Relaxed structures: CdIn2O4

In CdIn2O4, one In atom in 8 was replaced by Ti or Pb. All runs used one cell of 28 atoms, in which the atoms and the lattice relaxed.

Ti substituting for In in CdIn2O4 (Fd-3m), 1 in 8, relaxed in PBE (VASP):
{"group": "P2/m", "cell": {"a": 6.556, "b": 6.602, "c": 9.289, "beta": 90.54}, "sites": [["Cd", "2m", 0.2521, 0, 0.6274], ["Cd", "2n", 0.2495, 0.5, 0.877], ["In", "1d", 0.5, 0, 0], ["In", "1f", 0, 0.5, 0.5], ["In", "1h", 0.5, 0.5, 0.5], ["In", "4o", 0.2446, 0.2502, 0.248], ["O", "2m", 0.0136, 0, 0.2164], ["O", "2m", 0.4666, 0, 0.232], ["O", "2n", 0.0254, 0.5, 0.2619], ["O", "2n", 0.4703, 0.5, 0.2565], ["O", "4o", 0.2267, 0.2097, 0.007], ["O", "4o", 0.2493, 0.274, 0.4856], ["Ti", "1a", 0, 0, 0]]}

Pb substituting for In in CdIn2O4 (Fd-3m), 1 in 8, relaxed in PBE (VASP):
{"group": "P2/m", "cell": {"a": 6.656, "b": 6.629, "c": 9.397, "beta": 90.33}, "sites": [["Cd", "2m", 0.2479, 0, 0.6227], ["Cd", "2n", 0.2515, 0.5, 0.8707], ["In", "1a", 0, 0, 0], ["In", "1f", 0, 0.5, 0.5], ["In", "1h", 0.5, 0.5, 0.5], ["In", "4o", 0.2455, 0.2512, 0.2533], ["O", "2m", 0.0251, 0, 0.2361], ["O", "2m", 0.4691, 0, 0.2438], ["O", "2n", 0.0247, 0.5, 0.2654], ["O", "2n", 0.4705, 0.5, 0.2636], ["O", "4o", 0.2432, 0.2289, 0.0152], ["O", "4o", 0.2495, 0.2779, 0.4876], ["Pb", "1d", 0.5, 0, 0]]}
